Relaxed structures: Xe

In pure Xe, every Xe atom was replaced by He, Ne or Ar. Each began in the structure of Xe, and the atoms and the lattice relaxed within its symmetry.

He (Fm-3m), unstable to distortion according to a learned potential, relaxed in HSE06+D3 (VASP) (doubtful: two programs disagree under rVV10):
{"group": "Fm-3m", "cell": {"a": 3.702}, "sites": [["He", "4a", 0, 0, 0]]}

He (Fm-3m), unstable to distortion according to a learned potential, relaxed in rVV10 (our DFT code) (doubtful: two programs disagree under rVV10):
{"group": "Fm-3m", "cell": {"a": 4.054}, "sites": [["He", "4a", 0, 0, 0]]}

Ne (Fm-3m), unstable to distortion according to a learned potential, relaxed in HSE06+D3 (VASP) (doubtful: two programs disagree under rVV10):
{"group": "Fm-3m", "cell": {"a": 4.206}, "sites": [["Ne", "4a", 0, 0, 0]]}

Ne (Fm-3m), unstable to distortion according to a learned potential, relaxed in rVV10 (our DFT code) (doubtful: two programs disagree under rVV10):
{"group": "Fm-3m", "cell": {"a": 4.2}, "sites": [["Ne", "4a", 0, 0, 0]]}

Ne (Fm-3m), unstable to distortion according to a learned potential, relaxed in LDA (Quantum ESPRESSO):
{"group": "Fm-3m", "cell": {"a": 3.838}, "sites": [["Ne", "4a", 0, 0, 0]]}

Ar (Fm-3m), relaxed in HSE06+D3 (VASP):
{"group": "Fm-3m", "cell": {"a": 5.609}, "sites": [["Ar", "4a", 0, 0, 0]]}
